Relaxed structures: YTlTe2

In YTlTe2, a fraction x of the Te atoms was replaced by S. Every composition used one cell of 8 atoms with 4 of these sites, and the atoms and the lattice relaxed.

YTlTe2 (C2/m), relaxed in PBEsol (VASP):
{"group": "C2/m", "cell": {"a": 7.548, "b": 4.364, "c": 8.391, "beta": 107.48}, "sites": [["Te", "4i", 0.2395, 0, 0.7184], ["Tl", "2a", 0, 0, 0], ["Y", "2d", 0, 0.5, 0.5]]}

YTlS2 (C2/m), relaxed in PBEsol (VASP):
{"group": "C2/m", "cell": {"a": 6.86, "b": 3.962, "c": 7.717, "beta": 107.24}, "sites": [["S", "4i", 0.2339, 0, 0.7016], ["Tl", "2a", 0, 0, 0], ["Y", "2d", 0, 0.5, 0.5]]}
